Na2SnO3 (Cmcm)

This crystal was built from Na2SiO3 (Cmc21) by replacing Si by Sn.

PBEsol: plane-wave DFT (VASP), gave the structure
HSE06@PBE: hybrid DFT (GPAW), at the PBEsol geometry
MACE-MPA-0: machine-learned potential, relaxed for itself
r2SCAN: meta-GGA DFT (VASP), at the PBEsol geometry

Computing times, on virtual CPUs of a shared Intel Xeon server
Method | k-points | One run
PBEsol (VASP) | 5×5×5 | not given
r2SCAN (VASP) | 5×5×5 | not given
HSE06@PBE (GPAW) | 3×3×3 | 4.4 min on 4 CPUs
MACE-MPA-0 | n/a | under 1 s on 1 CPU
One run is the wall time to compute the 12-atom cell from scratch, at fixed geometry with those k-points, plus any analysis of its bands, orbitals and charges, which differs between methods.

Orthorhombic, Cmcm (No. 63), with a = 11.808 Å, b = 6.733 Å, c = 4.480 Å
O 4c (0, 0.125, 1/4), 8g (0.3540, 0.193, 1/4)
Na 8g (0.1778, 0.347, 1/4)
Sn 4c (0, 0.178, 3/4)

Na has 5 O at 2.29 to 2.58 Å; Sn has 5 O at 1.93 to 2.27 Å.

At 0 K, PBEsol finds no imaginary vibration at the zone centre.

Property | Method and value
Band gap (eV) | PBEsol gives 1.98, HSE06@PBE gives 3.66, r2SCAN gives 2.52
Formation energy (eV/atom) | PBEsol gives −1.659, MACE-MPA-0 gives −1.743
Volume per atom (Å³) | PBEsol gives 14.84, MACE-MPA-0 gives 15.39
Mean static permittivity | PBEsol gives 13.5
Bulk modulus (GPa) | PBEsol gives 60, MACE-MPA-0 gives 53
Harmonic-mean electron mass (m_e) | PBEsol gives 0.393, r2SCAN gives 0.422
Mean electronic permittivity | PBEsol gives 3.26
Shear modulus (GPa) | PBEsol gives 27, MACE-MPA-0 gives 24
Debye temperature from elasticity (K) | PBEsol gives 353, MACE-MPA-0 gives 335

In PBEsol the gap is indirect; the valence edge is mainly O p; the conduction edge is mainly O p, Sn s and O s. Local-orbital PBEsol in the program CP2K has no result, as it failed a test of convergence.